Relaxed structures: HfZrSnSe6

In HfZrSnSe6, every Se atom was replaced by S or Te. Each began in the structure of HfZrSnSe6, and the atoms and the lattice relaxed within its symmetry.

HfZrSnSe6 (P312), relaxed in rVV10 (our DFT code):
{"group": "P312", "cell": {"a": 6.692, "c": 6.158}, "sites": [["Hf", "1e", "2/3", "1/3", 0], ["Se", "6l", 0.3434, 0.0027, 0.7395], ["Sn", "1a", 0, 0, 0], ["Zr", "1c", "1/3", "2/3", 0]]}

HfZrSnSe6 (P312), relaxed in HSE06+D3(BJ) (our DFT code):
{"group": "P312", "cell": {"a": 6.483, "c": 6.02}, "sites": [["Hf", "1e", "2/3", "1/3", 0], ["Se", "6l", 0.3375, 0.0021, 0.7377], ["Sn", "1a", 0, 0, 0], ["Zr", "1c", "1/3", "2/3", 0]]}

HfZrSnSe6 (P312), relaxed in optB88-vdW (CP2K):
{"group": "P312", "cell": {"a": 6.667, "c": 6.243}, "sites": [["Hf", "1e", "2/3", "1/3", 0], ["Se", "6l", 0.3453, 0.0037, 0.7434], ["Sn", "1a", 0, 0, 0], ["Zr", "1c", "1/3", "2/3", 0]]}

HfZrSnS6 (P312), relaxed in rVV10 (our DFT code):
{"group": "P312", "cell": {"a": 6.428, "c": 5.886}, "sites": [["Hf", "1e", "2/3", "1/3", 0], ["S", "6l", 0.339, 0.0028, 0.7496], ["Sn", "1a", 0, 0, 0], ["Zr", "1c", "1/3", "2/3", 0]]}

HfZrSnS6 (P312), relaxed in HSE06+D3(BJ) (our DFT code):
{"group": "P312", "cell": {"a": 6.273, "c": 5.728}, "sites": [["Hf", "1e", "2/3", "1/3", 0], ["S", "6l", 0.3351, 0.0022, 0.7464], ["Sn", "1a", 0, 0, 0], ["Zr", "1c", "1/3", "2/3", 0]]}

HfZrSnTe6 (P312), relaxed in rVV10 (our DFT code):
{"group": "P312", "cell": {"a": 7.186, "c": 6.564}, "sites": [["Hf", "1e", "2/3", "1/3", 0], ["Sn", "1a", 0, 0, 0], ["Te", "6l", 0.3547, 0.0021, 0.7293], ["Zr", "1c", "1/3", "2/3", 0]]}

HfZrSnTe6 (P312), relaxed in HSE06+D3(BJ) (our DFT code):
{"group": "P312", "cell": {"a": 6.885, "c": 6.344}, "sites": [["Hf", "1e", "2/3", "1/3", 0], ["Sn", "1a", 0, 0, 0], ["Te", "6l", 0.3468, 0.0016, 0.722], ["Zr", "1c", "1/3", "2/3", 0]]}

HfZrSnTe6 (P312), relaxed in optB88-vdW (CP2K):
{"group": "P312", "cell": {"a": 7.183, "c": 6.67}, "sites": [["Hf", "1e", "2/3", "1/3", 0], ["Sn", "1a", 0, 0, 0], ["Te", "6l", 0.3566, 0.0027, 0.7347], ["Zr", "1c", "1/3", "2/3", 0]]}

HfZrSnS6 (P312), held on the lattice of HfZrSnSe6, relaxed in r2SCAN+D3(BJ) (our DFT code):
{"group": "P312", "cell": {"a": 6.575, "c": 6.258}, "sites": [["Hf", "1e", "2/3", "1/3", 0], ["S", "6l", 0.335, 0.0033, 0.7773], ["Sn", "1a", 0, 0, 0], ["Zr", "1c", "1/3", "2/3", 0]]}

HfZrSnS6 (P312), held on the lattice of HfZrSnSe6, relaxed in rVV10 (our DFT code):
{"group": "P312", "cell": {"a": 6.7, "c": 6.129}, "sites": [["Hf", "1e", "2/3", "1/3", 0], ["S", "6l", 0.3384, 0.003, 0.7702], ["Sn", "1a", 0, 0, 0], ["Zr", "1c", "1/3", "2/3", 0]]}

HfZrSnS6 (P312), held on the lattice of HfZrSnSe6, relaxed in HSE06+D3(BJ) (our DFT code):
{"group": "P312", "cell": {"a": 6.485, "c": 6.013}, "sites": [["Hf", "1e", "2/3", "1/3", 0], ["S", "6l", 0.3339, 0.0023, 0.7662], ["Sn", "1a", 0, 0, 0], ["Zr", "1c", "1/3", "2/3", 0]]}
